Relaxed structures: Ru2Ir

In Ru2Ir, every Ir atom was replaced by Cu or Pt. Each began in the structure of Ru2Ir, and the atoms and the lattice relaxed within its symmetry.

Ru2Ir (P-3m1), relaxed in PBEsol (Quantum ESPRESSO):
{"group": "P-3m1", "cell": {"a": 2.677, "c": 6.561}, "sites": [["Ir", "1a", 0, 0, 0], ["Ru", "2d", "1/3", "2/3", 0.6619]]}

Ru2Ir (P-3m1), relaxed in r2SCAN+rVV10 (VASP):
{"group": "P-3m1", "cell": {"a": 2.688, "c": 6.591}, "sites": [["Ir", "1a", 0, 0, 0], ["Ru", "2d", "1/3", "2/3", 0.6617]]}

Ru2Ir (P-3m1), relaxed in PW91 (SIESTA):
{"group": "P-3m1", "cell": {"a": 2.71, "c": 6.641}, "sites": [["Ir", "1a", 0, 0, 0], ["Ru", "2d", "1/3", "2/3", 0.6619]]}

Ru2Cu (P-3m1), relaxed in PBEsol (Quantum ESPRESSO):
{"group": "P-3m1", "cell": {"a": 2.651, "c": 6.387}, "sites": [["Cu", "1a", 0, 0, 0], ["Ru", "2d", "1/3", "2/3", 0.6611]]}

Ru2Cu (P-3m1), relaxed in PBE (GPAW):
{"group": "P-3m1", "cell": {"a": 2.684, "c": 6.494}, "sites": [["Cu", "1a", 0, 0, 0], ["Ru", "2d", "1/3", "2/3", 0.6596]]}

Ru2Cu (P-3m1), relaxed in r2SCAN+rVV10 (VASP):
{"group": "P-3m1", "cell": {"a": 2.662, "c": 6.406}, "sites": [["Cu", "1a", 0, 0, 0], ["Ru", "2d", "1/3", "2/3", 0.6614]]}

Ru2Cu (P-3m1), relaxed in PW91 (SIESTA):
{"group": "P-3m1", "cell": {"a": 2.686, "c": 6.508}, "sites": [["Cu", "1a", 0, 0, 0], ["Ru", "2d", "1/3", "2/3", 0.6599]]}

Ru2Pt (P-3m1), relaxed in r2SCAN+rVV10 (VASP):
{"group": "P-3m1", "cell": {"a": 2.706, "c": 6.674}, "sites": [["Pt", "1a", 0, 0, 0], ["Ru", "2d", "1/3", "2/3", 0.6529]]}

Ru2Pt (P-3m1), relaxed in PW91 (SIESTA):
{"group": "P-3m1", "cell": {"a": 2.731, "c": 6.727}, "sites": [["Pt", "1a", 0, 0, 0], ["Ru", "2d", "1/3", "2/3", 0.6532]]}

Ru2Cu (P-3m1), held on the lattice of Ru2Ir, relaxed in PBEsol (Quantum ESPRESSO):
{"group": "P-3m1", "cell": {"a": 2.677, "c": 6.561}, "sites": [["Cu", "1a", 0, 0, 0], ["Ru", "2d", "1/3", "2/3", 0.6577]]}

Ru2Cu (P-3m1), held on the lattice of Ru2Ir, relaxed in PBE (GPAW):
{"group": "P-3m1", "cell": {"a": 2.705, "c": 6.634}, "sites": [["Cu", "1a", 0, 0, 0], ["Ru", "2d", "1/3", "2/3", 0.6568]]}

Ru2Cu (P-3m1), held on the lattice of Ru2Ir, relaxed in r2SCAN+rVV10 (VASP):
{"group": "P-3m1", "cell": {"a": 2.688, "c": 6.591}, "sites": [["Cu", "1a", 0, 0, 0], ["Ru", "2d", "1/3", "2/3", 0.6577]]}

Ru2Cu (P-3m1), held on the lattice of Ru2Ir, relaxed in PW91 (SIESTA):
{"group": "P-3m1", "cell": {"a": 2.71, "c": 6.64}, "sites": [["Cu", "1a", 0, 0, 0], ["Ru", "2d", "1/3", "2/3", 0.6571]]}
